Relaxed structures: YSc2In3N6

In YSc2In3N6, one N atom in 24 (next to 4 In and 2 Sc) was replaced by Si, S or As. All runs used one cell of 48 atoms, in which the atoms and the lattice relaxed.

YSc2In3N6 (Pmmm), relaxed in revPBE0:
{"group": "Pmmm", "cell": {"a": 3.277, "b": 4.689, "c": 9.853}, "sites": [["In", "1h", 0.5, 0.5, 0.5], ["In", "2t", 0.5, 0.5, 0.1718], ["N", "1d", 0.5, 0, 0.5], ["N", "1e", 0, 0.5, 0], ["N", "2r", 0, 0.5, 0.3354], ["N", "2s", 0.5, 0, 0.1787], ["Sc", "2q", 0, 0, 0.3377], ["Y", "1a", 0, 0, 0]]}

YSc2In3N6 (Pmmm), relaxed in HSE06:
{"group": "Pmmm", "cell": {"a": 3.265, "b": 4.671, "c": 9.817}, "sites": [["In", "1h", 0.5, 0.5, 0.5], ["In", "2t", 0.5, 0.5, 0.1718], ["N", "1d", 0.5, 0, 0.5], ["N", "1e", 0, 0.5, 0], ["N", "2r", 0, 0.5, 0.3354], ["N", "2s", 0.5, 0, 0.1788], ["Sc", "2q", 0, 0, 0.3378], ["Y", "1a", 0, 0, 0]]}

Si substituting for N (next to 4 In and 2 Sc) in YSc2In3N6 (Pmmm), 1 in 24, spin-polarized, relaxed in r2SCAN:
{"group": "Fmm2", "cell": {"a": 9.533, "b": 13.219, "c": 19.844}, "sites": [["In", "8c", 0, 0.1226, 0.3372], ["In", "8c", 0, 0.123, 0.8348], ["In", "8c", 0, 0.126, 0.6658], ["In", "8c", 0, 0.1269, 0.4976], ["In", "8c", 0, 0.1325, 0.995], ["In", "8c", 0, 0.137, 0.17], ["N", "4a", 0, 0, 0.2579], ["N", "4a", 0, 0, 0.4197], ["N", "4a", 0, 0, 0.582], ["N", "4a", 0, 0, 0.7511], ["N", "4a", 0, 0, 0.9157], ["N", "8c", 0, 0.2459, 0.5799], ["N", "8c", 0, 0.2475, 0.2516], ["N", "8c", 0, 0.2498, 0.9149], ["N", "16e", 0.2402, 0.1263, 0.6613], ["N", "16e", 0.246, 0.1255, 0.4989], ["N", "16e", 0.2479, 0.1254, 0.8393], ["Sc", "8b", 0.25, 0.25, 0.0807], ["Sc", "8b", 0.25, 0.25, 0.4176], ["Sc", "8d", 0.2213, 0, 0.5798], ["Sc", "8d", 0.2464, 0, 0.9186], ["Si", "4a", 0, 0, 0.0872], ["Y", "8b", 0.25, 0.25, 0.2515], ["Y", "8d", 0.2476, 0, 0.249]]}

Si substituting for N (next to 4 In and 2 Sc) in YSc2In3N6 (Pmmm), 1 in 24, spin-polarized, relaxed in PBEsol:
{"group": "Fmm2", "cell": {"a": 9.498, "b": 13.155, "c": 19.75}, "sites": [["In", "8c", 0, 0.1227, 0.337], ["In", "8c", 0, 0.1231, 0.8345], ["In", "8c", 0, 0.1258, 0.666], ["In", "8c", 0, 0.1268, 0.4977], ["In", "8c", 0, 0.1327, 0.9947], ["In", "8c", 0, 0.1366, 0.1706], ["N", "4a", 0, 0, 0.2567], ["N", "4a", 0, 0, 0.4193], ["N", "4a", 0, 0, 0.582], ["N", "4a", 0, 0, 0.7505], ["N", "4a", 0, 0, 0.9156], ["N", "8c", 0, 0.2467, 0.5806], ["N", "8c", 0, 0.248, 0.2523], ["N", "8c", 0, 0.2496, 0.9148], ["N", "16e", 0.2413, 0.1264, 0.6612], ["N", "16e", 0.2455, 0.1256, 0.499], ["N", "16e", 0.2484, 0.1252, 0.8393], ["Sc", "8b", 0.25, 0.25, 0.081], ["Sc", "8b", 0.25, 0.25, 0.4179], ["Sc", "8d", 0.2219, 0, 0.5797], ["Sc", "8d", 0.2466, 0, 0.9185], ["Si", "4a", 0, 0, 0.0863], ["Y", "8b", 0.25, 0.25, 0.2516], ["Y", "8d", 0.2476, 0, 0.2489]]}

Si substituting for N (next to 4 In and 2 Sc) in YSc2In3N6 (Pmmm), 1 in 24, spin-polarized, relaxed in revPBE0:
{"group": "Fmm2", "cell": {"a": 9.534, "b": 13.23, "c": 19.854}, "sites": [["In", "8c", 0, 0.1224, 0.337], ["In", "8c", 0, 0.1227, 0.8348], ["In", "8c", 0, 0.126, 0.6658], ["In", "8c", 0, 0.1271, 0.4975], ["In", "8c", 0, 0.1324, 0.995], ["In", "8c", 0, 0.1376, 0.1696], ["N", "4a", 0, 0, 0.2582], ["N", "4a", 0, 0, 0.4196], ["N", "4a", 0, 0, 0.582], ["N", "4a", 0, 0, 0.7513], ["N", "4a", 0, 0, 0.9158], ["N", "8c", 0, 0.2457, 0.5798], ["N", "8c", 0, 0.247, 0.2514], ["N", "8c", 0, 0.2495, 0.9148], ["N", "16e", 0.2398, 0.1264, 0.6615], ["N", "16e", 0.2459, 0.1254, 0.499], ["N", "16e", 0.2479, 0.1255, 0.8393], ["Sc", "8b", 0.25, 0.25, 0.0808], ["Sc", "8b", 0.25, 0.25, 0.4174], ["Sc", "8d", 0.2208, 0, 0.5801], ["Sc", "8d", 0.2467, 0, 0.9187], ["Si", "4a", 0, 0, 0.0876], ["Y", "8b", 0.25, 0.25, 0.2514], ["Y", "8d", 0.2475, 0, 0.2491]]}

Si substituting for N (next to 4 In and 2 Sc) in YSc2In3N6 (Pmmm), 1 in 24, spin-polarized, relaxed in HSE06:
{"group": "Fmm2", "cell": {"a": 9.496, "b": 13.181, "c": 19.785}, "sites": [["In", "8c", 0, 0.1225, 0.337], ["In", "8c", 0, 0.1228, 0.8348], ["In", "8c", 0, 0.1259, 0.6659], ["In", "8c", 0, 0.1271, 0.4976], ["In", "8c", 0, 0.1324, 0.995], ["In", "8c", 0, 0.1376, 0.1698], ["N", "4a", 0, 0, 0.258], ["N", "4a", 0, 0, 0.4197], ["N", "4a", 0, 0, 0.582], ["N", "4a", 0, 0, 0.7512], ["N", "4a", 0, 0, 0.9158], ["N", "8c", 0, 0.2459, 0.5799], ["N", "8c", 0, 0.2473, 0.2515], ["N", "8c", 0, 0.2496, 0.9148], ["N", "16e", 0.2401, 0.1264, 0.6614], ["N", "16e", 0.246, 0.1255, 0.499], ["N", "16e", 0.248, 0.1254, 0.8393], ["Sc", "8b", 0.25, 0.25, 0.0808], ["Sc", "8b", 0.25, 0.25, 0.4175], ["Sc", "8d", 0.2211, 0, 0.58], ["Sc", "8d", 0.2467, 0, 0.9186], ["Si", "4a", 0, 0, 0.0876], ["Y", "8b", 0.25, 0.25, 0.2515], ["Y", "8d", 0.2474, 0, 0.249]]}

S substituting for N (next to 4 In and 2 Sc) in YSc2In3N6 (Pmmm), 1 in 24, relaxed in r2SCAN:
{"group": "Fmm2", "cell": {"a": 9.468, "b": 13.214, "c": 19.842}, "sites": [["In", "8c", 0, 0.1229, 0.3366], ["In", "8c", 0, 0.1233, 0.8348], ["In", "8c", 0, 0.1258, 0.6656], ["In", "8c", 0, 0.126, 0.4982], ["In", "8c", 0, 0.1347, 0.9938], ["In", "8c", 0, 0.1358, 0.1707], ["N", "4a", 0, 0, 0.2511], ["N", "4a", 0, 0, 0.4181], ["N", "4a", 0, 0, 0.582], ["N", "4a", 0, 0, 0.7499], ["N", "4a", 0, 0, 0.9175], ["N", "8c", 0, 0.2486, 0.4152], ["N", "8c", 0, 0.2492, 0.7522], ["N", "8c", 0, 0.2493, 0.582], ["N", "16e", 0.2473, 0.1256, 0.6611], ["N", "16e", 0.2479, 0.1254, 0.4996], ["N", "16e", 0.2494, 0.125, 0.8394], ["S", "4a", 0, 0, 0.083], ["Sc", "8b", 0.25, 0.25, 0.0812], ["Sc", "8b", 0.25, 0.25, 0.4179], ["Sc", "8d", 0.2274, 0, 0.5808], ["Sc", "8d", 0.248, 0, 0.919], ["Y", "8b", 0.25, 0.25, 0.2515], ["Y", "8d", 0.249, 0, 0.2495]]}

S substituting for N (next to 4 In and 2 Sc) in YSc2In3N6 (Pmmm), 1 in 24, relaxed in PBEsol:
{"group": "Fmm2", "cell": {"a": 9.436, "b": 13.147, "c": 19.741}, "sites": [["In", "8c", 0, 0.1229, 0.3364], ["In", "8c", 0, 0.1233, 0.8347], ["In", "8c", 0, 0.1257, 0.6657], ["In", "8c", 0, 0.126, 0.4983], ["In", "8c", 0, 0.1347, 0.9938], ["In", "8c", 0, 0.1358, 0.1708], ["N", "4a", 0, 0, 0.2508], ["N", "4a", 0, 0, 0.4181], ["N", "4a", 0, 0, 0.5821], ["N", "4a", 0, 0, 0.7498], ["N", "4a", 0, 0, 0.9177], ["N", "8c", 0, 0.2485, 0.415], ["N", "8c", 0, 0.249, 0.7524], ["N", "8c", 0, 0.2493, 0.5821], ["N", "16e", 0.2475, 0.1255, 0.661], ["N", "16e", 0.2481, 0.1253, 0.4996], ["N", "16e", 0.2494, 0.125, 0.8394], ["S", "4a", 0, 0, 0.083], ["Sc", "8b", 0.25, 0.25, 0.0812], ["Sc", "8b", 0.25, 0.25, 0.418], ["Sc", "8d", 0.2272, 0, 0.5807], ["Sc", "8d", 0.2479, 0, 0.9191], ["Y", "8b", 0.25, 0.25, 0.2514], ["Y", "8d", 0.249, 0, 0.2495]]}

S substituting for N (next to 4 In and 2 Sc) in YSc2In3N6 (Pmmm), 1 in 24, relaxed in HSE06:
{"group": "Fmm2", "cell": {"a": 9.43, "b": 13.186, "c": 19.799}, "sites": [["In", "8c", 0, 0.1229, 0.3366], ["In", "8c", 0, 0.1232, 0.8347], ["In", "8c", 0, 0.1258, 0.6656], ["In", "8c", 0, 0.1261, 0.4982], ["In", "8c", 0, 0.1348, 0.9938], ["In", "8c", 0, 0.136, 0.1708], ["N", "4a", 0, 0, 0.2508], ["N", "4a", 0, 0, 0.4182], ["N", "4a", 0, 0, 0.5821], ["N", "4a", 0, 0, 0.7497], ["N", "4a", 0, 0, 0.9177], ["N", "8c", 0, 0.2486, 0.4153], ["N", "8c", 0, 0.249, 0.752], ["N", "8c", 0, 0.2494, 0.5821], ["N", "16e", 0.2475, 0.1256, 0.6611], ["N", "16e", 0.2481, 0.1254, 0.4996], ["N", "16e", 0.2494, 0.125, 0.8394], ["S", "4a", 0, 0, 0.083], ["Sc", "8b", 0.25, 0.25, 0.0813], ["Sc", "8b", 0.25, 0.25, 0.4178], ["Sc", "8d", 0.2274, 0, 0.5809], ["Sc", "8d", 0.248, 0, 0.919], ["Y", "8b", 0.25, 0.25, 0.2515], ["Y", "8d", 0.249, 0, 0.2495]]}

As substituting for N (next to 4 In and 2 Sc) in YSc2In3N6 (Pmmm), 1 in 24, relaxed in r2SCAN:
{"group": "Fmm2", "cell": {"a": 9.507, "b": 13.23, "c": 19.848}, "sites": [["As", "4a", 0, 0, 0.0851], ["In", "8c", 0, 0.1226, 0.3369], ["In", "8c", 0, 0.123, 0.8347], ["In", "8c", 0, 0.1255, 0.6653], ["In", "8c", 0, 0.1262, 0.4982], ["In", "8c", 0, 0.1345, 0.9939], ["In", "8c", 0, 0.1374, 0.1707], ["N", "4a", 0, 0, 0.2546], ["N", "4a", 0, 0, 0.4185], ["N", "4a", 0, 0, 0.5821], ["N", "4a", 0, 0, 0.751], ["N", "4a", 0, 0, 0.9167], ["N", "8c", 0, 0.2478, 0.5809], ["N", "8c", 0, 0.2478, 0.2525], ["N", "8c", 0, 0.2498, 0.4146], ["N", "16e", 0.2412, 0.1271, 0.6619], ["N", "16e", 0.2451, 0.1263, 0.4986], ["N", "16e", 0.2483, 0.1249, 0.8393], ["Sc", "8b", 0.25, 0.25, 0.0812], ["Sc", "8b", 0.25, 0.25, 0.418], ["Sc", "8d", 0.2259, 0, 0.58], ["Sc", "8d", 0.2474, 0, 0.9185], ["Y", "8b", 0.25, 0.25, 0.2516], ["Y", "8d", 0.2486, 0, 0.2491]]}

As substituting for N (next to 4 In and 2 Sc) in YSc2In3N6 (Pmmm), 1 in 24, relaxed in PBEsol:
{"group": "Fmm2", "cell": {"a": 9.476, "b": 13.169, "c": 19.757}, "sites": [["As", "4a", 0, 0, 0.0857], ["In", "8c", 0, 0.1225, 0.3368], ["In", "8c", 0, 0.123, 0.8345], ["In", "8c", 0, 0.1254, 0.6656], ["In", "8c", 0, 0.1261, 0.4981], ["In", "8c", 0, 0.1346, 0.9937], ["In", "8c", 0, 0.1379, 0.1712], ["N", "4a", 0, 0, 0.2545], ["N", "4a", 0, 0, 0.4188], ["N", "4a", 0, 0, 0.5823], ["N", "4a", 0, 0, 0.751], ["N", "4a", 0, 0, 0.9172], ["N", "8c", 0, 0.2481, 0.2529], ["N", "8c", 0, 0.2482, 0.5805], ["N", "8c", 0, 0.2495, 0.4142], ["N", "16e", 0.2413, 0.1271, 0.6618], ["N", "16e", 0.2457, 0.1262, 0.4987], ["N", "16e", 0.2482, 0.1248, 0.8393], ["Sc", "8b", 0.25, 0.25, 0.0811], ["Sc", "8b", 0.25, 0.25, 0.418], ["Sc", "8d", 0.2252, 0, 0.5798], ["Sc", "8d", 0.2471, 0, 0.9185], ["Y", "8b", 0.25, 0.25, 0.2516], ["Y", "8d", 0.2485, 0, 0.249]]}

As substituting for N (next to 4 In and 2 Sc) in YSc2In3N6 (Pmmm), 1 in 24, relaxed in revPBE0:
{"group": "Fmm2", "cell": {"a": 9.507, "b": 13.242, "c": 19.865}, "sites": [["As", "4a", 0, 0, 0.0836], ["In", "8c", 0, 0.1226, 0.3367], ["In", "8c", 0, 0.1229, 0.8346], ["In", "8c", 0, 0.1256, 0.6654], ["In", "8c", 0, 0.1263, 0.4982], ["In", "8c", 0, 0.1347, 0.9939], ["In", "8c", 0, 0.1369, 0.1707], ["N", "4a", 0, 0, 0.2533], ["N", "4a", 0, 0, 0.4177], ["N", "4a", 0, 0, 0.5818], ["N", "4a", 0, 0, 0.7501], ["N", "4a", 0, 0, 0.9157], ["N", "8c", 0, 0.2477, 0.5824], ["N", "8c", 0, 0.2481, 0.2529], ["N", "8c", 0, 0.2495, 0.9151], ["N", "16e", 0.2424, 0.127, 0.6622], ["N", "16e", 0.2439, 0.1265, 0.4987], ["N", "16e", 0.2491, 0.1248, 0.8393], ["Sc", "8b", 0.25, 0.25, 0.0817], ["Sc", "8b", 0.25, 0.25, 0.4181], ["Sc", "8d", 0.2259, 0, 0.5802], ["Sc", "8d", 0.2482, 0, 0.9183], ["Y", "8b", 0.25, 0.25, 0.2517], ["Y", "8d", 0.2486, 0, 0.2489]]}

As substituting for N (next to 4 In and 2 Sc) in YSc2In3N6 (Pmmm), 1 in 24, relaxed in HSE06:
{"group": "Fmm2", "cell": {"a": 9.47, "b": 13.192, "c": 19.791}, "sites": [["As", "4a", 0, 0, 0.0841], ["In", "8c", 0, 0.1226, 0.3367], ["In", "8c", 0, 0.1229, 0.8346], ["In", "8c", 0, 0.1255, 0.6654], ["In", "8c", 0, 0.1263, 0.4982], ["In", "8c", 0, 0.1346, 0.9939], ["In", "8c", 0, 0.1371, 0.1707], ["N", "4a", 0, 0, 0.2537], ["N", "4a", 0, 0, 0.418], ["N", "4a", 0, 0, 0.5819], ["N", "4a", 0, 0, 0.7503], ["N", "4a", 0, 0, 0.916], ["N", "8c", 0, 0.2477, 0.5819], ["N", "8c", 0, 0.2481, 0.2528], ["N", "8c", 0, 0.2497, 0.9149], ["N", "16e", 0.2422, 0.127, 0.6621], ["N", "16e", 0.2443, 0.1264, 0.4987], ["N", "16e", 0.2489, 0.1248, 0.8393], ["Sc", "8b", 0.25, 0.25, 0.0815], ["Sc", "8b", 0.25, 0.25, 0.418], ["Sc", "8d", 0.2259, 0, 0.5801], ["Sc", "8d", 0.2479, 0, 0.9183], ["Y", "8b", 0.25, 0.25, 0.2517], ["Y", "8d", 0.2486, 0, 0.2489]]}
